Relaxed structures: AgBiO2

In AgBiO2, every Bi atom was replaced by In or Sb. Each began in the structure of AgBiO2, and the atoms and the lattice relaxed within its symmetry.

AgInO2 (Pmma), unstable to distortion according to a learned potential, relaxed in PBE (VASP):
{"group": "Pmma", "cell": {"a": 4.354, "b": 3.612, "c": 8.093}, "sites": [["Ag", "2f", 0.25, 0.5, 0.3759], ["In", "2e", 0.25, 0, 0.8502], ["O", "2e", 0.25, 0, 0.1151], ["O", "2f", 0.25, 0.5, 0.7059]]}

AgInO2 (Pmc21), held on the lattice of AgBiO2, relaxed in PBE (VASP):
{"group": "Pmc2_1", "cell": {"a": 4.616, "b": 5.969, "c": 4.884}, "sites": [["Ag", "2b", 0.5, 0.3032, 0.4949], ["In", "2a", 0, 0.1918, 0.9838], ["O", "2a", 0, 0.1676, 0.5228], ["O", "2b", 0.5, 0.2757, 0.9985]]}
